Relaxed structures: Au4SnSiBi4

Biaxial strain was applied to Au4SnSiBi4 in the (001) plane. Positive strain is tensile. Indices refer to the conventional cell of the ordered crystal (Pm). The atoms and the rest of the lattice relaxed, so that the only stress is the imposed one.

Au4SnSiBi4 (Pm), -0.75% biaxial strain in the (001) plane, relaxed in PBEsol:
{"group": "Pm", "cell": {"a": 5.61, "b": 4.03, "c": 11.054, "beta": 90.42}, "sites": [["Au", "1a", 0.1134, 0, 0.554], ["Au", "1a", 0.3013, 0, 0.1338], ["Au", "1b", 0.8147, 0.5, 0.463], ["Au", "1b", 0.8212, 0.5, 0.8535], ["Bi", "1a", 0.4865, 0, 0.3771], ["Bi", "1a", 0.7901, 0, 0.0445], ["Bi", "1b", 0.3063, 0.5, 0.9461], ["Bi", "1b", 0.459, 0.5, 0.6507], ["Si", "1a", 0.8466, 0, 0.7217], ["Sn", "1b", 0.0611, 0.5, 0.2557]]}

Au4SnSiBi4 (Pm), -0.75% biaxial strain in the (001) plane, relaxed in r2SCAN:
{"group": "Pm", "cell": {"a": 5.658, "b": 4.157, "c": 11.122, "beta": 91.56}, "sites": [["Au", "1a", 0.814, 0, 0.1475], ["Au", "1a", 0.8219, 0, 0.5394], ["Au", "1b", 0.1218, 0.5, 0.4414], ["Au", "1b", 0.2493, 0.5, 0.8741], ["Bi", "1a", 0.2883, 0, 0.0497], ["Bi", "1a", 0.4796, 0, 0.3506], ["Bi", "1b", 0.493, 0.5, 0.6293], ["Bi", "1b", 0.765, 0.5, 0.9674], ["Si", "1b", 0.84, 0.5, 0.2762], ["Sn", "1a", 0.127, 0, 0.7244]]}

Au4SnSiBi4 (Pm), -0.75% biaxial strain in the (001) plane, relaxed in HSE06:
{"group": "Pm", "cell": {"a": 5.63, "b": 4.192, "c": 11.058, "beta": 90.64}, "sites": [["Au", "1a", 0.8134, 0, 0.1482], ["Au", "1a", 0.8182, 0, 0.5415], ["Au", "1b", 0.1178, 0.5, 0.4416], ["Au", "1b", 0.2615, 0.5, 0.8714], ["Bi", "1a", 0.2919, 0, 0.0453], ["Bi", "1a", 0.4794, 0, 0.3519], ["Bi", "1b", 0.4869, 0.5, 0.6259], ["Bi", "1b", 0.774, 0.5, 0.9702], ["Si", "1b", 0.8344, 0.5, 0.2775], ["Sn", "1a", 0.1225, 0, 0.7266]]}

Au4SnSiBi4 (Pm), +0.75% biaxial strain in the (001) plane, relaxed in PBEsol:
{"group": "Pm", "cell": {"a": 5.695, "b": 4.091, "c": 10.819, "beta": 90.74}, "sites": [["Au", "1a", 0.116, 0, 0.5542], ["Au", "1a", 0.2921, 0, 0.1298], ["Au", "1b", 0.8169, 0.5, 0.8541], ["Au", "1b", 0.8174, 0.5, 0.4649], ["Bi", "1a", 0.4941, 0, 0.3767], ["Bi", "1a", 0.7845, 0, 0.045], ["Bi", "1b", 0.2999, 0.5, 0.9436], ["Bi", "1b", 0.4563, 0.5, 0.6491], ["Si", "1a", 0.843, 0, 0.7214], ["Sn", "1b", 0.0797, 0.5, 0.2613]]}

Au4SnSiBi4 (Pm), +0.75% biaxial strain in the (001) plane, relaxed in r2SCAN:
{"group": "Pm", "cell": {"a": 5.743, "b": 4.219, "c": 10.895, "beta": 91.26}, "sites": [["Au", "1a", 0.8101, 0, 0.1465], ["Au", "1a", 0.8246, 0, 0.541], ["Au", "1b", 0.1219, 0.5, 0.4397], ["Au", "1b", 0.2476, 0.5, 0.8759], ["Bi", "1a", 0.2826, 0, 0.0511], ["Bi", "1a", 0.4791, 0, 0.3523], ["Bi", "1b", 0.4957, 0.5, 0.6285], ["Bi", "1b", 0.7651, 0.5, 0.9664], ["Si", "1b", 0.8356, 0.5, 0.2756], ["Sn", "1a", 0.1375, 0, 0.723]]}

Au4SnSiBi4 (Pm), +0.75% biaxial strain in the (001) plane, relaxed in HSE06:
{"group": "Pm", "cell": {"a": 5.716, "b": 4.256, "c": 10.831, "beta": 90.5}, "sites": [["Au", "1a", 0.8079, 0, 0.1471], ["Au", "1a", 0.8219, 0, 0.543], ["Au", "1b", 0.1187, 0.5, 0.4396], ["Au", "1b", 0.2592, 0.5, 0.8738], ["Bi", "1a", 0.285, 0, 0.0476], ["Bi", "1a", 0.478, 0, 0.3541], ["Bi", "1b", 0.4919, 0.5, 0.6247], ["Bi", "1b", 0.7724, 0.5, 0.9689], ["Si", "1b", 0.8295, 0.5, 0.2765], ["Sn", "1a", 0.1355, 0, 0.7249]]}

Au4SnSiBi4 (Pm), +1.5% biaxial strain in the (001) plane, relaxed in PBEsol:
{"group": "Pm", "cell": {"a": 5.738, "b": 4.122, "c": 10.704, "beta": 90.94}, "sites": [["Au", "1a", 0.1171, 0, 0.5547], ["Au", "1a", 0.2878, 0, 0.1278], ["Au", "1b", 0.8144, 0.5, 0.8543], ["Au", "1b", 0.8191, 0.5, 0.4654], ["Bi", "1a", 0.4974, 0, 0.3764], ["Bi", "1a", 0.7819, 0, 0.0455], ["Bi", "1b", 0.2964, 0.5, 0.9425], ["Bi", "1b", 0.4553, 0.5, 0.6477], ["Si", "1a", 0.8413, 0, 0.7215], ["Sn", "1b", 0.0894, 0.5, 0.2642]]}

Au4SnSiBi4 (Pm), +1.5% biaxial strain in the (001) plane, relaxed in r2SCAN:
{"group": "Pm", "cell": {"a": 5.786, "b": 4.251, "c": 10.757, "beta": 91.44}, "sites": [["Au", "1a", 0.8067, 0, 0.1464], ["Au", "1a", 0.8276, 0, 0.5407], ["Au", "1b", 0.1235, 0.5, 0.439], ["Au", "1b", 0.2447, 0.5, 0.8772], ["Bi", "1a", 0.2773, 0, 0.0526], ["Bi", "1a", 0.4761, 0, 0.3529], ["Bi", "1b", 0.5012, 0.5, 0.6294], ["Bi", "1b", 0.7637, 0.5, 0.9655], ["Si", "1b", 0.8329, 0.5, 0.2753], ["Sn", "1a", 0.1462, 0, 0.7211]]}

Au4SnSiBi4 (Pm), +1.5% biaxial strain in the (001) plane, relaxed in HSE06:
{"group": "Pm", "cell": {"a": 5.758, "b": 4.287, "c": 10.695, "beta": 90.85}, "sites": [["Au", "1a", 0.8045, 0, 0.1472], ["Au", "1a", 0.8248, 0, 0.5422], ["Au", "1b", 0.1209, 0.5, 0.439], ["Au", "1b", 0.2558, 0.5, 0.8753], ["Bi", "1a", 0.2792, 0, 0.049], ["Bi", "1a", 0.4741, 0, 0.3544], ["Bi", "1b", 0.498, 0.5, 0.6254], ["Bi", "1b", 0.771, 0.5, 0.9685], ["Si", "1b", 0.8265, 0.5, 0.2763], ["Sn", "1a", 0.1451, 0, 0.7226]]}

Au4SnSiBi4 (Pm), +1.5% biaxial strain in the (001) plane, other dimensions held, relaxed in PBEsol:
{"group": "Pm", "cell": {"a": 5.738, "b": 4.122, "c": 10.934, "beta": 90.61}, "sites": [["Au", "1a", 0.1159, 0, 0.5559], ["Au", "1a", 0.2839, 0, 0.1288], ["Au", "1b", 0.8138, 0.5, 0.8536], ["Au", "1b", 0.8186, 0.5, 0.4631], ["Bi", "1a", 0.4909, 0, 0.3768], ["Bi", "1a", 0.78, 0, 0.0411], ["Bi", "1b", 0.296, 0.5, 0.9453], ["Bi", "1b", 0.4645, 0.5, 0.6479], ["Si", "1a", 0.8452, 0, 0.7226], ["Sn", "1b", 0.0912, 0.5, 0.2651]]}

Au4SnSiBi4 (Pm), +1.5% biaxial strain in the (001) plane, other dimensions held, relaxed in r2SCAN:
{"group": "Pm", "cell": {"a": 5.786, "b": 4.251, "c": 11.01, "beta": 91.34}, "sites": [["Au", "1a", 0.8138, 0, 0.1478], ["Au", "1a", 0.8222, 0, 0.5429], ["Au", "1b", 0.12, 0.5, 0.4392], ["Au", "1b", 0.2447, 0.5, 0.8746], ["Bi", "1a", 0.2834, 0, 0.0474], ["Bi", "1a", 0.487, 0, 0.3518], ["Bi", "1b", 0.4883, 0.5, 0.6272], ["Bi", "1b", 0.7669, 0.5, 0.9706], ["Si", "1b", 0.8374, 0.5, 0.2756], ["Sn", "1a", 0.1364, 0, 0.7229]]}

Au4SnSiBi4 (Pm), +1.5% biaxial strain in the (001) plane, other dimensions held, relaxed in HSE06:
{"group": "Pm", "cell": {"a": 5.758, "b": 4.287, "c": 10.946, "beta": 90.5}, "sites": [["Au", "1a", 0.81, 0, 0.1482], ["Au", "1a", 0.8203, 0, 0.5452], ["Au", "1b", 0.1174, 0.5, 0.4384], ["Au", "1b", 0.2559, 0.5, 0.8726], ["Bi", "1a", 0.2854, 0, 0.0438], ["Bi", "1a", 0.4864, 0, 0.3544], ["Bi", "1b", 0.4848, 0.5, 0.6234], ["Bi", "1b", 0.7731, 0.5, 0.973], ["Si", "1b", 0.8311, 0.5, 0.2763], ["Sn", "1a", 0.1356, 0, 0.7248]]}
